Relaxed structures: ZnS

A uniaxial stress strained ZnS along [0001]. Positive strain is tensile. The atoms and the rest of the lattice relaxed, so that the only stress is the imposed one.

ZnS (P63mc), -1% uniaxial strain along [0001], relaxed in PBEsol (VASP):
{"group": "P6_3mc", "cell": {"a": 3.793, "c": 6.149}, "sites": [["S", "2b", "1/3", "2/3", 0.3758], ["Zn", "2b", "1/3", "2/3", 0.9992]]}

ZnS (P63mc), -1% uniaxial strain along [0001], relaxed in PBE (GPAW):
{"group": "P6_3mc", "cell": {"a": 3.852, "c": 6.239}, "sites": [["S", "2b", "1/3", "2/3", 0.3758], ["Zn", "2b", "1/3", "2/3", 0.9992]]}

ZnS (P63mc), -1% uniaxial strain along [0001], relaxed in vdW-DF (SIESTA):
{"group": "P6_3mc", "cell": {"a": 3.945, "c": 6.412}, "sites": [["S", "2b", "1/3", "2/3", 0.3753], ["Zn", "2b", "1/3", "2/3", 0.9997]]}

ZnS (P63mc), -2% uniaxial strain along [0001], relaxed in PBEsol (VASP):
{"group": "P6_3mc", "cell": {"a": 3.803, "c": 6.087}, "sites": [["S", "2b", "1/3", "2/3", 0.377], ["Zn", "2b", "1/3", "2/3", 0.998]]}

ZnS (P63mc), -2% uniaxial strain along [0001], relaxed in PBE (GPAW):
{"group": "P6_3mc", "cell": {"a": 3.862, "c": 6.176}, "sites": [["S", "2b", "1/3", "2/3", 0.377], ["Zn", "2b", "1/3", "2/3", 0.998]]}

ZnS (P63mc), -2% uniaxial strain along [0001], relaxed in vdW-DF (SIESTA):
{"group": "P6_3mc", "cell": {"a": 3.956, "c": 6.348}, "sites": [["S", "2b", "1/3", "2/3", 0.3765], ["Zn", "2b", "1/3", "2/3", 0.9985]]}

ZnS (P63mc), -3% uniaxial strain along [0001], relaxed in PBEsol (VASP):
{"group": "P6_3mc", "cell": {"a": 3.813, "c": 6.025}, "sites": [["S", "2b", "1/3", "2/3", 0.3784], ["Zn", "2b", "1/3", "2/3", 0.9966]]}

ZnS (P63mc), -3% uniaxial strain along [0001], relaxed in PBE (GPAW):
{"group": "P6_3mc", "cell": {"a": 3.872, "c": 6.113}, "sites": [["S", "2b", "1/3", "2/3", 0.3783], ["Zn", "2b", "1/3", "2/3", 0.9967]]}

ZnS (P63mc), -3% uniaxial strain along [0001], relaxed in vdW-DF (SIESTA):
{"group": "P6_3mc", "cell": {"a": 3.966, "c": 6.283}, "sites": [["S", "2b", "1/3", "2/3", 0.3777], ["Zn", "2b", "1/3", "2/3", 0.9973]]}

ZnS (P63mc), -3% uniaxial strain along [0001], other dimensions held, relaxed in PBEsol (VASP):
{"group": "P6_3mc", "cell": {"a": 3.783, "c": 6.025}, "sites": [["S", "2b", "1/3", "2/3", 0.3776], ["Zn", "2b", "1/3", "2/3", 0.9974]]}

ZnS (P63mc), -3% uniaxial strain along [0001], other dimensions held, relaxed in PBE (GPAW):
{"group": "P6_3mc", "cell": {"a": 3.843, "c": 6.113}, "sites": [["S", "2b", "1/3", "2/3", 0.3777], ["Zn", "2b", "1/3", "2/3", 0.9973]]}

ZnS (P63mc), -3% uniaxial strain along [0001], other dimensions held, relaxed in vdW-DF (SIESTA):
{"group": "P6_3mc", "cell": {"a": 3.936, "c": 6.283}, "sites": [["S", "2b", "1/3", "2/3", 0.3772], ["Zn", "2b", "1/3", "2/3", 0.9978]]}
